Relaxed structures: VW4Si10

Hydrostatic pressure was applied to VW4Si10. The atoms and the lattice relaxed at each pressure.

VW4Si10 (I4/mmm), at 2 GPa, relaxed in PBE (Quantum ESPRESSO):
{"group": "I4/mmm", "cell": {"a": 3.199, "c": 39.176}, "sites": [["Si", "4e", 0, 0, 0.0648], ["Si", "4e", 0, 0, 0.1323], ["Si", "4e", 0, 0, 0.2669], ["Si", "4e", 0, 0, 0.3338], ["Si", "4e", 0, 0, 0.4684], ["V", "2a", 0, 0, 0], ["W", "4e", 0, 0, 0.1998], ["W", "4e", 0, 0, 0.4005]]}

VW4Si10 (I4/mmm), at 4 GPa, relaxed in PBE (Quantum ESPRESSO):
{"group": "I4/mmm", "cell": {"a": 3.189, "c": 39.076}, "sites": [["Si", "4e", 0, 0, 0.0648], ["Si", "4e", 0, 0, 0.1323], ["Si", "4e", 0, 0, 0.2669], ["Si", "4e", 0, 0, 0.3339], ["Si", "4e", 0, 0, 0.4684], ["V", "2a", 0, 0, 0], ["W", "4e", 0, 0, 0.1998], ["W", "4e", 0, 0, 0.4005]]}

VW4Si10 (I4/mmm), at 6 GPa, relaxed in PBE (Quantum ESPRESSO):
{"group": "I4/mmm", "cell": {"a": 3.179, "c": 38.981}, "sites": [["Si", "4e", 0, 0, 0.0647], ["Si", "4e", 0, 0, 0.1323], ["Si", "4e", 0, 0, 0.2668], ["Si", "4e", 0, 0, 0.3339], ["Si", "4e", 0, 0, 0.4684], ["V", "2a", 0, 0, 0], ["W", "4e", 0, 0, 0.1998], ["W", "4e", 0, 0, 0.4005]]}

VW4Si10 (I4/mmm), at 8 GPa, relaxed in PBE (Quantum ESPRESSO):
{"group": "I4/mmm", "cell": {"a": 3.17, "c": 38.889}, "sites": [["Si", "4e", 0, 0, 0.0646], ["Si", "4e", 0, 0, 0.1323], ["Si", "4e", 0, 0, 0.2668], ["Si", "4e", 0, 0, 0.334], ["Si", "4e", 0, 0, 0.4684], ["V", "2a", 0, 0, 0], ["W", "4e", 0, 0, 0.1998], ["W", "4e", 0, 0, 0.4006]]}
